Relaxed structures: AuInTe4

In AuInTe4, a fraction x of the Au atoms was replaced by Ag. Every composition used one cell of 12 atoms with 2 of these sites, and the atoms and the lattice relaxed.

AuInTe4 (P-1), relaxed in r2SCAN:
{"group": "P-1", "cell": {"a": 4.313, "b": 6.883, "c": 7.274, "alpha": 106.65, "beta": 106.55, "gamma": 106.91}, "sites": [["Au", "1a", 0, 0, 0], ["In", "1g", 0, 0.5, 0.5], ["Te", "2i", 0.2717, 0.647, 0.9722], ["Te", "2i", 0.2945, 0.1656, 0.4152]]}

AuInTe4 (P-1), relaxed in PBEsol:
{"group": "P-1", "cell": {"a": 4.244, "b": 6.757, "c": 6.833, "alpha": 64.81, "beta": 72.36, "gamma": 72.21}, "sites": [["Au", "1a", 0, 0, 0], ["In", "1h", 0.5, 0.5, 0.5], ["Te", "2i", 0.1377, 0.1682, 0.5528], ["Te", "2i", 0.3175, 0.3192, 0.9918]]}

AgAuIn2Te8 (P-1), relaxed in HSE12s:
{"group": "P-1", "cell": {"a": 6.649, "b": 7.469, "c": 8.702, "alpha": 105.13, "beta": 108.9, "gamma": 103.26}, "sites": [["Ag", "1a", 0, 0, 0], ["Au", "1b", 0, 0, 0.5], ["In", "1e", 0.5, 0.5, 0], ["In", "1h", 0.5, 0.5, 0.5], ["Te", "2i", 0.0164, 0.3424, 0.8865], ["Te", "2i", 0.0267, 0.7688, 0.6839], ["Te", "2i", 0.4479, 0.2028, 0.6558], ["Te", "2i", 0.4802, 0.7843, 0.8106]]}

AgAuIn2Te8 (P-1), relaxed in HSE06:
{"group": "P-1", "cell": {"a": 6.658, "b": 7.453, "c": 8.704, "alpha": 105.16, "beta": 108.93, "gamma": 103.29}, "sites": [["Ag", "1a", 0, 0, 0], ["Au", "1b", 0, 0, 0.5], ["In", "1e", 0.5, 0.5, 0], ["In", "1h", 0.5, 0.5, 0.5], ["Te", "2i", 0.0156, 0.3411, 0.8861], ["Te", "2i", 0.0263, 0.769, 0.6847], ["Te", "2i", 0.4481, 0.2017, 0.656], ["Te", "2i", 0.4821, 0.786, 0.8116]]}

AgInTe4 (P-1), relaxed in r2SCAN:
{"group": "P-1", "cell": {"a": 4.304, "b": 6.833, "c": 7.341, "alpha": 104.51, "beta": 106.56, "gamma": 107.35}, "sites": [["Ag", "1a", 0, 0, 0], ["In", "1g", 0, 0.5, 0.5], ["Te", "2i", 0.2614, 0.6382, 0.9579], ["Te", "2i", 0.3014, 0.1636, 0.4148]]}

AgInTe4 (P-1), relaxed in PBEsol:
{"group": "P-1", "cell": {"a": 4.266, "b": 6.759, "c": 6.838, "alpha": 102.94, "beta": 108.09, "gamma": 108.37}, "sites": [["Ag", "1a", 0, 0, 0], ["In", "1g", 0, 0.5, 0.5], ["Te", "2i", 0.3111, 0.1699, 0.4557], ["Te", "2i", 0.3719, 0.682, 0.9896]]}
